Relaxed structures: BaZnAsF

In BaZnAsF, every As atom was replaced by P, Sb or Bi. Each began in the structure of BaZnAsF, and the atoms and the lattice relaxed within its symmetry.

BaZnAsF (P4/nmm), relaxed in PBEsol+D3(BJ) (GPAW):
{"group": "P4/nmm", "origin": 2, "cell": {"a": 4.156, "c": 9.289}, "sites": [["As", "2c", 0.25, 0.25, 0.3409], ["Ba", "2c", 0.25, 0.25, 0.8332], ["F", "2a", 0.25, 0.75, 0], ["Zn", "2b", 0.25, 0.75, 0.5]]}

BaZnAsF (P4/nmm), relaxed in LDA (SIESTA):
{"group": "P4/nmm", "origin": 2, "cell": {"a": 4.157, "c": 9.234}, "sites": [["As", "2c", 0.25, 0.25, 0.3394], ["Ba", "2c", 0.25, 0.25, 0.8347], ["F", "2a", 0.25, 0.75, 0], ["Zn", "2b", 0.25, 0.75, 0.5]]}

BaZnPF (P4/nmm), relaxed in PBEsol+D3(BJ) (GPAW):
{"group": "P4/nmm", "origin": 2, "cell": {"a": 4.062, "c": 9.254}, "sites": [["Ba", "2c", 0.25, 0.25, 0.8279], ["F", "2a", 0.25, 0.75, 0], ["P", "2c", 0.25, 0.25, 0.3492], ["Zn", "2b", 0.25, 0.75, 0.5]]}

BaZnSbF (P4/nmm), relaxed in PBEsol+D3(BJ) (GPAW):
{"group": "P4/nmm", "origin": 2, "cell": {"a": 4.366, "c": 9.379}, "sites": [["Ba", "2c", 0.25, 0.25, 0.8463], ["F", "2a", 0.25, 0.75, 0], ["Sb", "2c", 0.25, 0.25, 0.3299], ["Zn", "2b", 0.25, 0.75, 0.5]]}

BaZnBiF (P4/nmm), relaxed in PBE (VASP):
{"group": "P4/nmm", "origin": 2, "cell": {"a": 4.568, "c": 9.882}, "sites": [["Ba", "2c", 0.25, 0.25, 0.855], ["Bi", "2c", 0.25, 0.25, 0.3264], ["F", "2a", 0.25, 0.75, 0], ["Zn", "2b", 0.25, 0.75, 0.5]]}

BaZnBiF (P4/nmm), relaxed in PBEsol+D3(BJ) (GPAW):
{"group": "P4/nmm", "origin": 2, "cell": {"a": 4.458, "c": 9.33}, "sites": [["Ba", "2c", 0.25, 0.25, 0.8504], ["Bi", "2c", 0.25, 0.25, 0.3216], ["F", "2a", 0.25, 0.75, 0], ["Zn", "2b", 0.25, 0.75, 0.5]]}

BaZnBiF (P4/nmm), relaxed in LDA (SIESTA):
{"group": "P4/nmm", "origin": 2, "cell": {"a": 4.463, "c": 9.267}, "sites": [["Ba", "2c", 0.25, 0.25, 0.8524], ["Bi", "2c", 0.25, 0.25, 0.3197], ["F", "2a", 0.25, 0.75, 0], ["Zn", "2b", 0.25, 0.75, 0.5]]}

BaZnSbF (P4/nmm), held on the lattice of BaZnAsF, relaxed in PBE (VASP):
{"group": "P4/nmm", "origin": 2, "cell": {"a": 4.271, "c": 9.608}, "sites": [["Ba", "2c", 0.25, 0.25, 0.8449], ["F", "2a", 0.25, 0.75, 0], ["Sb", "2c", 0.25, 0.25, 0.3283], ["Zn", "2b", 0.25, 0.75, 0.5]]}

BaZnSbF (P4/nmm), held on the lattice of BaZnAsF, relaxed in PBEsol+D3(BJ) (GPAW):
{"group": "P4/nmm", "origin": 2, "cell": {"a": 4.156, "c": 9.289}, "sites": [["Ba", "2c", 0.25, 0.25, 0.8414], ["F", "2a", 0.25, 0.75, 0], ["Sb", "2c", 0.25, 0.25, 0.3264], ["Zn", "2b", 0.25, 0.75, 0.5]]}
